Relaxed structures: Zr2N2Te

One point defect at a time was put into Zr2N2Te: N vacancy; Te-on-Zr antisite; Te vacancy. The perfect cell has 30 atoms. Its lattice was held, and the atoms relaxed.

A neutral N vacancy in Zr2N2Te (P-3m1), 30-atom cell, relaxed in r2SCAN:
{"group": "P31m", "cell": {"a": 6.403, "c": 14.182}, "sites": [["N", "1a", 0, 0, 0.1874], ["N", "2b", "1/3", "2/3", 0.1879], ["N", "2b", "1/3", "2/3", 0.6871], ["N", "3c", 0, 0.666, 0.3143], ["N", "3c", 0, 0.6772, 0.8083], ["Te", "3c", 0, 0.3254, 0.5057], ["Te", "3c", 0, 0.3362, 0.9989], ["Zr", "1a", 0, 0, 0.3388], ["Zr", "1a", 0, 0, 0.8467], ["Zr", "2b", "1/3", "2/3", 0.3389], ["Zr", "2b", "1/3", "2/3", 0.838], ["Zr", "3c", 0, 0.6553, 0.6575], ["Zr", "3c", 0, 0.6666, 0.1608]]}

A neutral N vacancy in Zr2N2Te (P-3m1), 30-atom cell, relaxed in PBEsol:
{"group": "P31m", "cell": {"a": 6.342, "c": 14.074}, "sites": [["N", "1a", 0, 0, 0.1868], ["N", "2b", "1/3", "2/3", 0.1872], ["N", "2b", "1/3", "2/3", 0.6858], ["N", "3c", 0, 0.3233, 0.8091], ["N", "3c", 0, 0.334, 0.3151], ["Te", "3c", 0, 0.6635, 0.9991], ["Te", "3c", 0, 0.6747, 0.5049], ["Zr", "1a", 0, 0, 0.3391], ["Zr", "1a", 0, 0, 0.8467], ["Zr", "2b", "1/3", "2/3", 0.3394], ["Zr", "2b", "1/3", "2/3", 0.8377], ["Zr", "3c", 0, 0.3333, 0.161], ["Zr", "3c", 0, 0.3433, 0.6577]]}

A neutral Te-on-Zr antisite in Zr2N2Te (P-3m1), 30-atom cell, relaxed in r2SCAN:
{"group": "P31m", "cell": {"a": 6.403, "c": 14.182}, "sites": [["N", "1a", 0, 0, 0.189], ["N", "1a", 0, 0, 0.6916], ["N", "2b", "1/3", "2/3", 0.1886], ["N", "2b", "1/3", "2/3", 0.6866], ["N", "3c", 0, 0.6606, 0.8105], ["N", "3c", 0, 0.6663, 0.3136], ["Te", "1a", 0, 0, 0.8401], ["Te", "3c", 0, 0.3318, 0.5017], ["Te", "3c", 0, 0.3375, 0.0034], ["Zr", "1a", 0, 0, 0.3392], ["Zr", "2b", "1/3", "2/3", 0.3392], ["Zr", "2b", "1/3", "2/3", 0.8388], ["Zr", "3c", 0, 0.6623, 0.6563], ["Zr", "3c", 0, 0.6669, 0.1591]]}

A neutral Te-on-Zr antisite in Zr2N2Te (P-3m1), 30-atom cell, relaxed in PBEsol:
{"group": "P31m", "cell": {"a": 6.342, "c": 14.074}, "sites": [["N", "1a", 0, 0, 0.1882], ["N", "1a", 0, 0, 0.6907], ["N", "2b", "1/3", "2/3", 0.1876], ["N", "2b", "1/3", "2/3", 0.6854], ["N", "3c", 0, 0.3337, 0.3144], ["N", "3c", 0, 0.3392, 0.8112], ["Te", "1a", 0, 0, 0.8426], ["Te", "3c", 0, 0.6619, 0.003], ["Te", "3c", 0, 0.6681, 0.5011], ["Zr", "1a", 0, 0, 0.3395], ["Zr", "2b", "1/3", "2/3", 0.3393], ["Zr", "2b", "1/3", "2/3", 0.8378], ["Zr", "3c", 0, 0.3328, 0.1602], ["Zr", "3c", 0, 0.3362, 0.6562]]}

A neutral Te vacancy in Zr2N2Te (P-3m1), 30-atom cell, relaxed in r2SCAN:
{"group": "P-31m", "cell": {"a": 6.403, "c": 14.182}, "sites": [["N", "6k", 0, 0.3228, 0.8137], ["N", "6k", 0, 0.3362, 0.3138], ["Te", "1b", 0, 0, 0.5], ["Te", "2c", "1/3", "2/3", 0], ["Te", "2d", "1/3", "2/3", 0.5], ["Zr", "6k", 0, 0.3322, 0.6589], ["Zr", "6k", 0, 0.3402, 0.1642]]}

A neutral Te vacancy in Zr2N2Te (P-3m1), 30-atom cell, relaxed in PBEsol:
{"group": "P-31m", "cell": {"a": 6.342, "c": 14.074}, "sites": [["N", "6k", 0, 0.3231, 0.1852], ["N", "6k", 0, 0.3358, 0.6861], ["Te", "1b", 0, 0, 0.5], ["Te", "2c", "1/3", "2/3", 0], ["Te", "2d", "1/3", "2/3", 0.5], ["Zr", "6k", 0, 0.3323, 0.3404], ["Zr", "6k", 0, 0.3405, 0.8368]]}
